Relaxed structures: LiNiO2

Biaxial strain was applied to LiNiO2 in the (0001) plane. Positive strain is tensile. Indices refer to the conventional cell of the ordered crystal (R-3m). On the cubic axes of the simpler crystal in which Li and Ni aren't told apart, (0001) is of the type {111}. The atoms and the rest of the lattice relaxed, so that the only stress is the imposed one.

LiNiO2 (R-3m), spin-polarized, unstable to distortion according to a learned potential, relaxed in PBEsol (VASP):
{"group": "R-3m", "cell": {"a": 2.858, "c": 13.99}, "sites": [["Li", "3a", 0, 0, 0], ["Ni", "3b", 0, 0, 0.5], ["O", "6c", 0, 0, 0.2404]]}

LiNiO2 (R-3m), spin-polarized, unstable to distortion according to a learned potential, relaxed in SCAN (GPAW):
{"group": "R-3m", "cell": {"a": 2.862, "c": 14.181}, "sites": [["Li", "3a", 0, 0, 0], ["Ni", "3b", 0, 0, 0.5], ["O", "6c", 0, 0, 0.2404]]}

LiNiO2 (R-3m), +1.2% biaxial strain in the (0001) plane, spin-polarized, relaxed in PBEsol (VASP):
{"group": "R-3m", "cell": {"a": 2.892, "c": 13.873}, "sites": [["Li", "3a", 0, 0, 0], ["Ni", "3b", 0, 0, 0.5], ["O", "6c", 0, 0, 0.2398]]}

LiNiO2 (R-3m), +1.2% biaxial strain in the (0001) plane, spin-polarized, relaxed in PBE (CP2K):
{"group": "R-3m", "cell": {"a": 2.932, "c": 14.13}, "sites": [["Li", "3a", 0, 0, 0], ["Ni", "3b", 0, 0, 0.5], ["O", "6c", 0, 0, 0.2398]]}

LiNiO2 (R-3m), +2.4% biaxial strain in the (0001) plane, spin-polarized, relaxed in PBEsol (VASP):
{"group": "R-3m", "cell": {"a": 2.926, "c": 13.755}, "sites": [["Li", "3a", 0, 0, 0], ["Ni", "3b", 0, 0, 0.5], ["O", "6c", 0, 0, 0.2393]]}

LiNiO2 (R-3m), +2.4% biaxial strain in the (0001) plane, spin-polarized, relaxed in PBE (CP2K):
{"group": "R-3m", "cell": {"a": 2.966, "c": 14.027}, "sites": [["Li", "3a", 0, 0, 0], ["Ni", "3b", 0, 0, 0.5], ["O", "6c", 0, 0, 0.2393]]}

LiNiO2 (R-3m), +3.6% biaxial strain in the (0001) plane, spin-polarized, relaxed in PBEsol (VASP):
{"group": "R-3m", "cell": {"a": 2.961, "c": 13.639}, "sites": [["Li", "3a", 0, 0, 0], ["Ni", "3b", 0, 0, 0.5], ["O", "6c", 0, 0, 0.2387]]}

LiNiO2 (R-3m), +3.6% biaxial strain in the (0001) plane, spin-polarized, relaxed in SCAN (GPAW):
{"group": "R-3m", "cell": {"a": 2.965, "c": 13.903}, "sites": [["Li", "3a", 0, 0, 0], ["Ni", "3b", 0, 0, 0.5], ["O", "6c", 0, 0, 0.2389]]}

LiNiO2 (R-3m), +3.6% biaxial strain in the (0001) plane, spin-polarized, relaxed in PBE (CP2K):
{"group": "R-3m", "cell": {"a": 3.001, "c": 13.925}, "sites": [["Li", "3a", 0, 0, 0], ["Ni", "3b", 0, 0, 0.5], ["O", "6c", 0, 0, 0.2388]]}

LiNiO2 (R-3m), +3.6% biaxial strain in the (0001) plane, other dimensions held, spin-polarized, relaxed in PBEsol (VASP):
{"group": "R-3m", "cell": {"a": 2.961, "c": 13.991}, "sites": [["Li", "3a", 0, 0, 0], ["Ni", "3b", 0, 0, 0.5], ["O", "6c", 0, 0, 0.2377]]}

LiNiO2 (R-3m), +3.6% biaxial strain in the (0001) plane, other dimensions held, spin-polarized, relaxed in PBE (CP2K):
{"group": "R-3m", "cell": {"a": 3.001, "c": 14.234}, "sites": [["Li", "3a", 0, 0, 0], ["Ni", "3b", 0, 0, 0.5], ["O", "6c", 0, 0, 0.2379]]}
